Relaxed structures: ZrPdGa

Superlattices of ZrPdGa and ZrAuGa were built with (0001) interfaces. Each has n planes of Pd and then n of Au, and n was varied. Each stands free: its atoms and lattice relaxed, so the two kinds of layer share one in-plane lattice. The two pure crystals are given unstrained, in the same structure.

ZrPdGa (P63/mmc), relaxed in LDA (VASP):
{"group": "P6_3/mmc", "cell": {"a": 4.455, "c": 5.64}, "sites": [["Ga", "2d", "1/3", "2/3", 0.75], ["Pd", "2c", "1/3", "2/3", 0.25], ["Zr", "2a", 0, 0, 0]]}

ZrPdGa (P63/mmc), relaxed in LAK (VASP):
{"group": "P6_3/mmc", "cell": {"a": 4.57, "c": 5.951}, "sites": [["Ga", "2d", "1/3", "2/3", 0.75], ["Pd", "2c", "1/3", "2/3", 0.25], ["Zr", "2a", 0, 0, 0]]}

ZrPdGa (P63/mmc), relaxed in mBEEF (VASP):
{"group": "P6_3/mmc", "cell": {"a": 4.495, "c": 5.736}, "sites": [["Ga", "2d", "1/3", "2/3", 0.75], ["Pd", "2c", "1/3", "2/3", 0.25], ["Zr", "2a", 0, 0, 0]]}

ZrPdGa (P63/mmc), relaxed in HSE06 (our DFT code):
{"group": "P6_3/mmc", "cell": {"a": 4.519, "c": 5.762}, "sites": [["Ga", "2d", "1/3", "2/3", 0.75], ["Pd", "2c", "1/3", "2/3", 0.25], ["Zr", "2a", 0, 0, 0]]}

ZrPdGa (P63/mmc), relaxed in vdW-DF-cx (SIESTA):
{"group": "P6_3/mmc", "cell": {"a": 4.512, "c": 5.734}, "sites": [["Ga", "2d", "1/3", "2/3", 0.75], ["Pd", "2c", "1/3", "2/3", 0.25], ["Zr", "2a", 0, 0, 0]]}

Zr2PdAuGa2 (P-6m2), 1 + 1 superlattice, relaxed in PBEsol (our DFT code):
{"group": "P-6m2", "cell": {"a": 4.465, "c": 5.965}, "sites": [["Au", "1e", "2/3", "1/3", 0], ["Ga", "1c", "1/3", "2/3", 0], ["Ga", "1f", "2/3", "1/3", 0.5], ["Pd", "1d", "1/3", "2/3", 0.5], ["Zr", "2g", 0, 0, 0.2561]]}

Zr2PdAuGa2 (P-6m2), 1 + 1 superlattice, relaxed in LDA (VASP):
{"group": "P-6m2", "cell": {"a": 4.435, "c": 5.906}, "sites": [["Au", "1e", "2/3", "1/3", 0], ["Ga", "1c", "1/3", "2/3", 0], ["Ga", "1f", "2/3", "1/3", 0.5], ["Pd", "1d", "1/3", "2/3", 0.5], ["Zr", "2g", 0, 0, 0.2562]]}

Zr2PdAuGa2 (P-6m2), 1 + 1 superlattice, relaxed in LAK (VASP):
{"group": "P-6m2", "cell": {"a": 4.531, "c": 6.269}, "sites": [["Au", "1e", "2/3", "1/3", 0], ["Ga", "1c", "1/3", "2/3", 0], ["Ga", "1f", "2/3", "1/3", 0.5], ["Pd", "1d", "1/3", "2/3", 0.5], ["Zr", "2g", 0, 0, 0.2561]]}

Zr2PdAuGa2 (P-6m2), 1 + 1 superlattice, relaxed in mBEEF (VASP):
{"group": "P-6m2", "cell": {"a": 4.478, "c": 5.956}, "sites": [["Au", "1e", "2/3", "1/3", 0], ["Ga", "1c", "1/3", "2/3", 0], ["Ga", "1f", "2/3", "1/3", 0.5], ["Pd", "1d", "1/3", "2/3", 0.5], ["Zr", "2g", 0, 0, 0.2558]]}

Zr2PdAuGa2 (P-6m2), 1 + 1 superlattice, relaxed in HSE06 (our DFT code):
{"group": "P-6m2", "cell": {"a": 4.488, "c": 6.058}, "sites": [["Au", "1e", "2/3", "1/3", 0], ["Ga", "1c", "1/3", "2/3", 0], ["Ga", "1f", "2/3", "1/3", 0.5], ["Pd", "1d", "1/3", "2/3", 0.5], ["Zr", "2g", 0, 0, 0.2564]]}

Zr2PdAuGa2 (P-6m2), 1 + 1 superlattice, relaxed in vdW-DF-cx (SIESTA):
{"group": "P-6m2", "cell": {"a": 4.502, "c": 5.953}, "sites": [["Au", "1e", "2/3", "1/3", 0], ["Ga", "1c", "1/3", "2/3", 0], ["Ga", "1f", "2/3", "1/3", 0.5], ["Pd", "1d", "1/3", "2/3", 0.5], ["Zr", "2g", 0, 0, 0.2563]]}

Zr2PdAuGa2 (P-3m1), 2 + 2 superlattice, relaxed in PBEsol (our DFT code):
{"group": "P-3m1", "cell": {"a": 4.455, "c": 12.014}, "sites": [["Au", "2d", "1/3", "2/3", 0.1172], ["Ga", "2d", "1/3", "2/3", 0.3891], ["Ga", "2d", "1/3", "2/3", 0.8597], ["Pd", "2d", "1/3", "2/3", 0.6301], ["Zr", "1a", 0, 0, 0], ["Zr", "1b", 0, 0, 0.5], ["Zr", "2c", 0, 0, 0.2606]]}

Zr2PdAuGa2 (P-3m1), 2 + 2 superlattice, relaxed in LDA (VASP):
{"group": "P-3m1", "cell": {"a": 4.423, "c": 11.897}, "sites": [["Au", "2d", "1/3", "2/3", 0.1181], ["Ga", "2d", "1/3", "2/3", 0.3889], ["Ga", "2d", "1/3", "2/3", 0.8595], ["Pd", "2d", "1/3", "2/3", 0.6293], ["Zr", "1a", 0, 0, 0], ["Zr", "1b", 0, 0, 0.5], ["Zr", "2c", 0, 0, 0.2611]]}

Zr2PdAuGa2 (P-3m1), 2 + 2 superlattice, relaxed in HSE06 (our DFT code):
{"group": "P-3m1", "cell": {"a": 4.479, "c": 12.22}, "sites": [["Au", "2d", "1/3", "2/3", 0.1125], ["Ga", "2d", "1/3", "2/3", 0.3932], ["Ga", "2d", "1/3", "2/3", 0.8576], ["Pd", "2d", "1/3", "2/3", 0.6348], ["Zr", "1a", 0, 0, 0], ["Zr", "1b", 0, 0, 0.5], ["Zr", "2c", 0, 0, 0.2603]]}

ZrAuGa (P63/mmc), unstable to distortion according to a learned potential, relaxed in LDA (VASP):
{"group": "P6_3/mmc", "cell": {"a": 4.417, "c": 6.149}, "sites": [["Au", "2c", "1/3", "2/3", 0.25], ["Ga", "2d", "1/3", "2/3", 0.75], ["Zr", "2a", 0, 0, 0]]}

ZrAuGa (P63/mmc), unstable to distortion according to a learned potential, relaxed in LAK (VASP):
{"group": "P6_3/mmc", "cell": {"a": 4.509, "c": 6.458}, "sites": [["Au", "2c", "1/3", "2/3", 0.25], ["Ga", "2d", "1/3", "2/3", 0.75], ["Zr", "2a", 0, 0, 0]]}

ZrAuGa (P63/mmc), unstable to distortion according to a learned potential, relaxed in mBEEF (VASP):
{"group": "P6_3/mmc", "cell": {"a": 4.421, "c": 6.367}, "sites": [["Au", "2c", "1/3", "2/3", 0.25], ["Ga", "2d", "1/3", "2/3", 0.75], ["Zr", "2a", 0, 0, 0]]}
